Relaxed structures: RuB2

In RuB2, one Ru atom in 8 was replaced by Ti, In or Sb. All runs used one cell of 24 atoms, in which the atoms and the lattice relaxed.

Ti substituting for Ru in RuB2 (Pmmn), 1 in 8, relaxed in r2SCAN (VASP):
{"group": "Fmm2", "cell": {"a": 9.218, "b": 11.545, "c": 8.115}, "sites": [["B", "8d", 0.0953, 0, 0.8133], ["B", "8d", 0.0988, 0, 0.3169], ["B", "16e", 0.0992, 0.249, 0.8057], ["B", "16e", 0.1518, 0.1236, 0.9436], ["B", "16e", 0.1521, 0.124, 0.4364], ["Ru", "4a", 0, 0, 0.0566], ["Ru", "8c", 0, 0.2475, 0.0474], ["Ru", "16e", 0.2456, 0.1256, 0.6957], ["Ti", "4a", 0, 0, 0.5625]]}

Ti substituting for Ru in RuB2 (Pmmn), 1 in 8, relaxed in PBEsol (GPAW):
{"group": "Fmm2", "cell": {"a": 9.173, "b": 11.461, "c": 8.085}, "sites": [["B", "8d", 0.0957, 0, 0.8135], ["B", "8d", 0.0989, 0, 0.3163], ["B", "16e", 0.0991, 0.2489, 0.8056], ["B", "16e", 0.1517, 0.1237, 0.9437], ["B", "16e", 0.1517, 0.1242, 0.4367], ["Ru", "4a", 0, 0, 0.0578], ["Ru", "8c", 0, 0.2476, 0.0485], ["Ru", "16e", 0.2459, 0.1253, 0.6946], ["Ti", "4a", 0, 0, 0.5635]]}

In substituting for Ru in RuB2 (Pmmn), 1 in 8, relaxed in r2SCAN (VASP):
{"group": "Fmm2", "cell": {"a": 9.414, "b": 11.492, "c": 8.222}, "sites": [["B", "8d", 0.0967, 0, 0.8245], ["B", "8d", 0.1011, 0, 0.3052], ["B", "16e", 0.0959, 0.2485, 0.8021], ["B", "16e", 0.1536, 0.1249, 0.944], ["B", "16e", 0.1588, 0.1277, 0.4352], ["In", "4a", 0, 0, 0.5748], ["Ru", "4a", 0, 0, 0.0577], ["Ru", "8c", 0, 0.2495, 0.5415], ["Ru", "16e", 0.25, 0.1257, 0.6999]]}

In substituting for Ru in RuB2 (Pmmn), 1 in 8, relaxed in PBEsol (GPAW):
{"group": "Fmm2", "cell": {"a": 9.369, "b": 11.408, "c": 8.185}, "sites": [["B", "8d", 0.0973, 0, 0.8244], ["B", "8d", 0.1009, 0, 0.3052], ["B", "16e", 0.0961, 0.2486, 0.8021], ["B", "16e", 0.1535, 0.1251, 0.9442], ["B", "16e", 0.1583, 0.1274, 0.4353], ["In", "4a", 0, 0, 0.5755], ["Ru", "4a", 0, 0, 0.0584], ["Ru", "8c", 0, 0.2497, 0.543], ["Ru", "16e", 0.25, 0.1257, 0.6987]]}

Sb substituting for Ru in RuB2 (Pmmn), 1 in 8, relaxed in r2SCAN (VASP):
{"group": "Fmm2", "cell": {"a": 9.411, "b": 11.644, "c": 8.149}, "sites": [["B", "8d", 0.0983, 0, 0.3088], ["B", "8d", 0.1035, 0, 0.8187], ["B", "16e", 0.0963, 0.2491, 0.805], ["B", "16e", 0.1537, 0.1256, 0.9438], ["B", "16e", 0.1578, 0.1288, 0.4365], ["Ru", "4a", 0, 0, 0.0486], ["Ru", "8c", 0, 0.2457, 0.0452], ["Ru", "16e", 0.2486, 0.1284, 0.6994], ["Sb", "4a", 0, 0, 0.5671]]}

Sb substituting for Ru in RuB2 (Pmmn), 1 in 8, relaxed in PBEsol (GPAW):
{"group": "Fmm2", "cell": {"a": 9.367, "b": 11.549, "c": 8.12}, "sites": [["B", "8d", 0.0984, 0, 0.3083], ["B", "8d", 0.1033, 0, 0.8193], ["B", "16e", 0.0962, 0.2488, 0.8045], ["B", "16e", 0.1537, 0.1256, 0.944], ["B", "16e", 0.1572, 0.1292, 0.4367], ["Ru", "4a", 0, 0, 0.0505], ["Ru", "8c", 0, 0.2457, 0.0461], ["Ru", "16e", 0.2492, 0.1277, 0.6983], ["Sb", "4a", 0, 0, 0.5683]]}
